Relaxed structures: InGaTe2

In InGaTe2, every In atom was replaced by Hg or Tl. Each began in the structure of InGaTe2, and the atoms and the lattice relaxed within its symmetry.

TlGaTe2 (P-6m2), relaxed in PBE+D3(BJ) (VASP):
{"group": "P-6m2", "cell": {"a": 4.24, "c": 16.988}, "sites": [["Ga", "2g", 0, 0, 0.0724], ["Te", "2g", 0, 0, 0.3244], ["Te", "2h", "1/3", "2/3", 0.1433], ["Tl", "2h", "1/3", "2/3", 0.4156]]}

HgGaTe2 (P-6m2), held on the lattice of InGaTe2, relaxed in PBE+D3(BJ) (VASP):
{"group": "P-6m2", "cell": {"a": 4.191, "c": 17.139}, "sites": [["Ga", "2g", 0, 0, 0.0723], ["Hg", "2h", "1/3", "2/3", 0.4196], ["Te", "2g", 0, 0, 0.3329], ["Te", "2h", "1/3", "2/3", 0.1449]]}
